Relaxed structures: ScAg5

In ScAg5, one Ag atom in 20 (next to 10 Ag) was replaced by Cu, Cd or Au. All runs used one cell of 24 atoms, in which the atoms and the lattice relaxed.

ScAg5 (P4/mmm), relaxed in r2SCAN:
{"group": "P4/mmm", "cell": {"a": 3.458, "c": 9.09}, "sites": [["Ag", "1d", 0.5, 0.5, 0.5], ["Ag", "2g", 0, 0, 0.337], ["Ag", "2h", 0.5, 0.5, 0.174], ["Sc", "1a", 0, 0, 0]]}

ScAg5 (P4/mmm), relaxed in PBEsol:
{"group": "P4/mmm", "cell": {"a": 3.428, "c": 8.938}, "sites": [["Ag", "1d", 0.5, 0.5, 0.5], ["Ag", "2g", 0, 0, 0.3368], ["Ag", "2h", 0.5, 0.5, 0.1735], ["Sc", "1a", 0, 0, 0]]}

ScAg5 (P4/mmm), relaxed in HSE06:
{"group": "P4/mmm", "cell": {"a": 3.482, "c": 9.158}, "sites": [["Ag", "1d", 0.5, 0.5, 0.5], ["Ag", "2g", 0, 0, 0.3363], ["Ag", "2h", 0.5, 0.5, 0.1732], ["Sc", "1a", 0, 0, 0]]}

ScAg5 (P4/mmm), relaxed in HSEsol:
{"group": "P4/mmm", "cell": {"a": 3.431, "c": 9.02}, "sites": [["Ag", "1d", 0.5, 0.5, 0.5], ["Ag", "2g", 0, 0, 0.3369], ["Ag", "2h", 0.5, 0.5, 0.1743], ["Sc", "1a", 0, 0, 0]]}

Cu substituting for Ag (next to 10 Ag) in ScAg5 (P4/mmm), 1 in 20, relaxed in r2SCAN:
{"group": "I4/mmm", "cell": {"a": 6.872, "c": 18.181}, "sites": [["Ag", "2a", 0, 0, 0], ["Ag", "4c", 0, 0.5, 0], ["Ag", "4e", 0, 0, 0.1598], ["Ag", "4e", 0, 0, 0.3365], ["Ag", "8g", 0, 0.5, 0.1625], ["Ag", "16m", 0.2422, 0.2422, 0.4204], ["Cu", "2b", 0, 0, 0.5], ["Sc", "8f", 0.25, 0.25, 0.25]]}

Cu substituting for Ag (next to 10 Ag) in ScAg5 (P4/mmm), 1 in 20, relaxed in PBEsol:
{"group": "I4/mmm", "cell": {"a": 6.816, "c": 17.864}, "sites": [["Ag", "2a", 0, 0, 0], ["Ag", "4c", 0, 0.5, 0], ["Ag", "4e", 0, 0, 0.1604], ["Ag", "4e", 0, 0, 0.3363], ["Ag", "8g", 0, 0.5, 0.1628], ["Ag", "16m", 0.2428, 0.2428, 0.4201], ["Cu", "2b", 0, 0, 0.5], ["Sc", "8f", 0.25, 0.25, 0.25]]}

Cu substituting for Ag (next to 10 Ag) in ScAg5 (P4/mmm), 1 in 20, relaxed in HSE06:
{"group": "I4/mmm", "cell": {"a": 6.927, "c": 18.29}, "sites": [["Ag", "2a", 0, 0, 0], ["Ag", "4c", 0, 0.5, 0], ["Ag", "4e", 0, 0, 0.1606], ["Ag", "4e", 0, 0, 0.3361], ["Ag", "8g", 0, 0.5, 0.1629], ["Ag", "16m", 0.2429, 0.2429, 0.4199], ["Cu", "2b", 0, 0, 0.5], ["Sc", "8f", 0.25, 0.25, 0.25]]}

Cd substituting for Ag (next to 10 Ag) in ScAg5 (P4/mmm), 1 in 20, relaxed in r2SCAN:
{"group": "I4/mmm", "cell": {"a": 6.903, "c": 18.355}, "sites": [["Ag", "2a", 0, 0, 0], ["Ag", "4c", 0, 0.5, 0], ["Ag", "4e", 0, 0, 0.1641], ["Ag", "4e", 0, 0, 0.3366], ["Ag", "8g", 0, 0.5, 0.1633], ["Ag", "16m", 0.2478, 0.2478, 0.082], ["Cd", "2b", 0, 0, 0.5], ["Sc", "8f", 0.25, 0.25, 0.25]]}

Cd substituting for Ag (next to 10 Ag) in ScAg5 (P4/mmm), 1 in 20, relaxed in PBEsol:
{"group": "I4/mmm", "cell": {"a": 6.844, "c": 18.046}, "sites": [["Ag", "2a", 0, 0, 0], ["Ag", "4c", 0, 0.5, 0], ["Ag", "4e", 0, 0, 0.1643], ["Ag", "4e", 0, 0, 0.3362], ["Ag", "8g", 0, 0.5, 0.1636], ["Ag", "16m", 0.2478, 0.2478, 0.0821], ["Cd", "2b", 0, 0, 0.5], ["Sc", "8f", 0.25, 0.25, 0.25]]}

Cd substituting for Ag (next to 10 Ag) in ScAg5 (P4/mmm), 1 in 20, relaxed in HSE06:
{"group": "I4/mmm", "cell": {"a": 6.946, "c": 18.507}, "sites": [["Ag", "2a", 0, 0, 0], ["Ag", "4c", 0, 0.5, 0], ["Ag", "4e", 0, 0, 0.1645], ["Ag", "4e", 0, 0, 0.3361], ["Ag", "8g", 0, 0.5, 0.1638], ["Ag", "16m", 0.2479, 0.2479, 0.0824], ["Cd", "2b", 0, 0, 0.5], ["Sc", "8f", 0.25, 0.25, 0.25]]}

Au substituting for Ag (next to 10 Ag) in ScAg5 (P4/mmm), 1 in 20, relaxed in r2SCAN:
{"group": "I4/mmm", "cell": {"a": 6.913, "c": 18.21}, "sites": [["Ag", "2a", 0, 0, 0], ["Ag", "4c", 0, 0.5, 0], ["Ag", "4e", 0, 0, 0.1624], ["Ag", "4e", 0, 0, 0.3373], ["Ag", "8g", 0, 0.5, 0.1632], ["Ag", "16m", 0.25, 0.25, 0.4185], ["Au", "2b", 0, 0, 0.5], ["Sc", "8f", 0.25, 0.25, 0.25]]}

Au substituting for Ag (next to 10 Ag) in ScAg5 (P4/mmm), 1 in 20, relaxed in PBEsol:
{"group": "I4/mmm", "cell": {"a": 6.853, "c": 17.895}, "sites": [["Ag", "2a", 0, 0, 0], ["Ag", "4c", 0, 0.5, 0], ["Ag", "4e", 0, 0, 0.1628], ["Ag", "4e", 0, 0, 0.3371], ["Ag", "8g", 0, 0.5, 0.1634], ["Ag", "16m", 0.2499, 0.2499, 0.0816], ["Au", "2b", 0, 0, 0.5], ["Sc", "8f", 0.25, 0.25, 0.25]]}

Au substituting for Ag (next to 10 Ag) in ScAg5 (P4/mmm), 1 in 20, relaxed in HSE06:
{"group": "I4/mmm", "cell": {"a": 6.956, "c": 18.342}, "sites": [["Ag", "2a", 0, 0, 0], ["Ag", "4c", 0, 0.5, 0], ["Ag", "4e", 0, 0, 0.1626], ["Ag", "4e", 0, 0, 0.3369], ["Ag", "8g", 0, 0.5, 0.1636], ["Ag", "16m", 0.2494, 0.2494, 0.4183], ["Au", "2b", 0, 0, 0.5], ["Sc", "8f", 0.25, 0.25, 0.25]]}

Au substituting for Ag (next to 10 Ag) in ScAg5 (P4/mmm), 1 in 20, relaxed in HSEsol:
{"group": "I4/mmm", "cell": {"a": 6.857, "c": 18.064}, "sites": [["Ag", "2a", 0, 0, 0], ["Ag", "4c", 0, 0.5, 0], ["Ag", "4e", 0, 0, 0.1622], ["Ag", "4e", 0, 0, 0.3375], ["Ag", "8g", 0, 0.5, 0.163], ["Ag", "16m", 0.2498, 0.2498, 0.4185], ["Au", "2b", 0, 0, 0.5], ["Sc", "8f", 0.25, 0.25, 0.25]]}
